Crystal record: EuTi4Fe8 (I4/mmm)

The starting structure is that of TbV4Fe8 (I4/mmm), with Tb replaced by Eu, and V replaced by Ti.

Method
VASP relaxed the atoms and the lattice in PBE+U, with PBE PAW potentials (Ti_pv, Fe_pv, Eu), a 520 eV cutoff, Gaussian smearing of 0.1 eV, U = 6 eV on Eu f and 6×6×6 k-points along the computed cell's own vectors. The spins are collinear and spin–orbit coupling is left out, so no moment has an orbital part. An atom's moment is the part within a sphere round it, so the atoms' moments needn't add up to the cell's. In a test, such moments on V to Ni lay typically 0.2 to 0.4 μB from measured ordered moments. In a test, a search of spin orders like the one below ended with antiparallel spins for three in four known antiferromagnets, and with parallel ones for seven in eight ferromagnets.

Computing times, on virtual CPUs of a shared Intel Xeon server
Method | k-points | Work | Runs | Total CPU time
PBE+U (VASP) | 6×6×6 | 1 cell of 13 atoms, relaxed | 5 | 19 h
A total includes any relaxation, mostly from another method's geometry, and further runs for band edges, spin states, other properties or references, whose cells and meshes can differ.

The PBE+U formation energy is against the pure elements, each relaxed by the same method, and has no fitted corrections. In a test on known compounds, such values lay typically 0.05 eV per atom from measured enthalpies, and over 0.18 in one case of ten. It doesn't show whether the crystal is stable against other compounds.

Results
Net spin moment of the 13-atom cell: PBE+U gives 2.89 μB
Formation energy: PBE+U gives −0.095 eV/atom
Volume: PBE+U gives 14.09 Å³ per atom

In PBE+U the state given has antiparallel spins that don't cancel, and no gap or one of under 0.1 eV. Its spins started with sizes of 3 μB on Fe and 7 μB on Eu. The crystal was first relaxed from a start with the spin of Eu opposed to those of the 3d metals, and one other pattern of signs was then tried at that geometry. The first state is the one given. The other had antiparallel spins that don't cancel, with a net moment of 6.53 μB for this cell, and lay 138 meV per atom of Eu or Fe above it. An order that wasn't tried may lie lower. The relaxation kept the symmetry of the atoms and their starting spins. Any distortions of under 0.02 Å were then averaged out.

Structure
The crystal is tetragonal, I4/mmm (No. 139), with a = 8.772 Å, c = 4.763 Å. These and the sites are of the conventional cell, and the computed one has 13 atoms.

Element | Site | Position | Spin moment in PBE+U (μB)
Ti | 8i | 0, 0.3483, 0 | −0.65
Fe | 8f | 1/4, 1/4, 1/4 | 1.55
Fe | 8j | 0, 0.2252, 1/2 | 1.88
Eu | 2a | 0, 0, 0 | −6.76